Relaxed structures: RuCu2

In RuCu2, every Cu atom was replaced by Si, Ge or Ag. Each began in the structure of RuCu2, and the atoms and the lattice relaxed within its symmetry.

RuCu2 (Fm-3m), spin-polarized, unstable to distortion according to a learned potential, relaxed in PBEsol (VASP):
{"group": "Fm-3m", "cell": {"a": 5.651}, "sites": [["Cu", "8c", 0.25, 0.25, 0.25], ["Ru", "4a", 0, 0, 0]]}

RuAg2 (Fm-3m), spin-polarized, relaxed in PBEsol (VASP):
{"group": "Fm-3m", "cell": {"a": 6.106}, "sites": [["Ag", "8c", 0.25, 0.25, 0.25], ["Ru", "4a", 0, 0, 0]]}

RuGe2 (Fm-3m), held on the lattice of RuCu2, relaxed in PBEsol (VASP):
{"group": "Fm-3m", "cell": {"a": 5.651}, "sites": [["Ge", "8c", 0.25, 0.25, 0.25], ["Ru", "4a", 0, 0, 0]]}
